Relaxed structures: NbC

In NbC, every Nb atom was replaced by Ti, Zr or Hf. Each began in the structure of NbC, and the atoms and the lattice relaxed within its symmetry.

HfC (Fm-3m), held on the lattice of NbC, relaxed in PBE (GPAW):
{"group": "Fm-3m", "cell": {"a": 4.478}, "sites": [["C", "4b", 0, 0, 0.5], ["Hf", "4a", 0, 0, 0]]}
